Relaxed structures: CdMgSSe

One point defect at a time was put into CdMgSSe: S vacancy; S-on-Se antisite; H interstitial. The perfect cell has 28 atoms. Its lattice was held, and the atoms relaxed.

A neutral S vacancy in CdMgSSe (R3m), 28-atom cell, relaxed in PBE (VASP):
{"group": "R3", "cell": {"a": 11.169, "c": 20.56}, "sites": [["Cd", "3a", 0, 0, 0.4302], ["Cd", "9b", 0.0552, 0.2423, 0.1005], ["Cd", "9b", 0.1805, 0.7037, 0.4332], ["Mg", "3a", 0, 0, 0.9407], ["Mg", "9b", 0.0495, 0.2368, 0.5894], ["Mg", "9b", 0.1393, 0.7114, 0.9245], ["S", "9b", 0.0592, 0.2483, 0.47], ["S", "9b", 0.1399, 0.7236, 0.8046], ["Se", "3a", 0, 0, 0.299], ["Se", "9b", 0.0483, 0.2408, 0.9677], ["Se", "9b", 0.147, 0.7153, 0.3016]]}

A neutral S-on-Se antisite in CdMgSSe (R3m), 28-atom cell, relaxed in PBE (VASP):
{"group": "R3", "cell": {"a": 11.169, "c": 20.56}, "sites": [["Cd", "3a", 0, 0, 0.1417], ["Cd", "9b", 0.0471, 0.2381, 0.8118], ["Cd", "9b", 0.1416, 0.7132, 0.146], ["Mg", "3a", 0, 0, 0.6404], ["Mg", "9b", 0.0492, 0.2379, 0.3065], ["Mg", "9b", 0.15, 0.7122, 0.6416], ["S", "3a", 0, 0, 0.0151], ["S", "3a", 0, 0, 0.5207], ["S", "9b", 0.0476, 0.2366, 0.1864], ["S", "9b", 0.144, 0.7138, 0.5216], ["Se", "9b", 0.0493, 0.2403, 0.6815], ["Se", "9b", 0.1424, 0.7164, 0.0154]]}

A neutral H interstitial in CdMgSSe (R3m), 28-atom cell, relaxed in PBE (VASP):
29
Lattice="-2.1107 6.0929 -6.8533 6.332 -1.2186 -6.8533 -4.2213 -4.8743 -6.8533" pbc="T T T"
Se 0.039 0.02 -17.964
S -1.701 -1.006 -14.763
S 2.178 -1.215 -14.616
S 0.003 2.475 -14.623
Cd 0.192 -2.522 -13.713
Cd 2.034 1.198 -13.745
Cd -2.103 1.384 -13.707
Se -0.011 -2.457 -11.073
Se -2.116 1.192 -11.067
Se 2.104 1.188 -11.063
Mg 2.152 3.654 -10.374
Mg -2.107 -3.698 -10.222
Mg 2.112 -3.65 -10.216
Mg -4.231 -0.01 -10.208
Mg -0.009 -0.021 -10.217
Mg 4.193 -0.04 -10.164
Mg -2.148 3.624 -10.211
S -2.134 -3.715 -7.778
S -0.014 -0.105 -7.773
S -2.219 3.649 -7.769
S 4.203 -0.022 -7.726
H 1.391 3.196 -7.445
Cd -2.113 -1.304 -6.915
Cd 2.109 -1.217 -6.861
Cd -0.399 2.194 -6.744
Se 2.091 -1.261 -4.192
Se -2.117 -1.228 -4.238
Se -0.024 2.405 -4.121
Cd -0.014 -0.032 -0.069
